Sc5Sb4S (I4/mmm)

The starting structure is a calculated one from the Alexandria database (agm006097605).

Method
r2SCAN: meta-GGA DFT (our DFT code), gave the structure
PBEsol: plane-wave DFT (our DFT code), relaxed for itself
PET-MAD-S 1.6: machine-learned potential, relaxed for itself

Computing times, on virtual CPUs of a shared AMD EPYC server
Method | k-points | One run
r2SCAN (our DFT code) | 7×7×7 | 58 s on 1 CPU
r2SCAN (VASP) | 7×7×7 | not given
PBEsol (our DFT code) | 7×7×7 | 41 s on 1 CPU
r2SCAN+SOC (our DFT code) | 7×7×7 | 85 s on 2 CPUs
HSE06 (our DFT code) | 7×7×7 | 82 s on 12 CPUs
PET-MAD-S 1.6 | n/a | under 1 s on 1 CPU
One run is the wall time to compute the 10-atom cell from scratch, at fixed geometry with those k-points, plus any analysis of its bands, orbitals and charges, which differs between methods.

The formation energy's elemental references include the S8 molecule. The density of states is a broadened average over interpolated bands, and can be 20% or more from the value at the Fermi level itself.

Structure
{"space_group": "I4/mmm (No. 139)", "abc_angstrom": [4.087, 4.087, 28.699], "angles": [90, 90, 90], "sites": [["S", "2b", 0, 0, 0.5], ["Sc", "2a", 0, 0, 0], ["Sc", "4e", 0, 0, 0.2011], ["Sc", "4e", 0, 0, 0.4089], ["Sb", "4e", 0, 0, 0.0986], ["Sb", "4e", 0, 0, 0.3036]]}

Properties
Property | r2SCAN | PBEsol | PET-MAD-S 1.6
Formation energy (eV/atom) | −1.293 | −1.150 | −1.290
Volume per atom (Å³) | 23.97 | 23.02 | 24.09
Bulk modulus (GPa) | n/a | 75 | 68
Density of states at E_F (states/eV per atom) | 0.26 | 0.27 | n/a
Shear modulus (GPa) | n/a | 41 | 36
Debye temperature from elasticity (K) | n/a | 324 | 303
Highest phonon at Γ (cm⁻¹) | n/a | 327 | 290

It has no band gap in r2SCAN, and the states at the Fermi level are mainly Sc d. It has none in HSE06 either.

Stability
At 0 K, PBEsol finds no imaginary vibration at the zone centre, though PET-MAD-S 1.6 finds it unstable, with imaginary vibration in a supercell of 40 atoms (down to 51i cm⁻¹).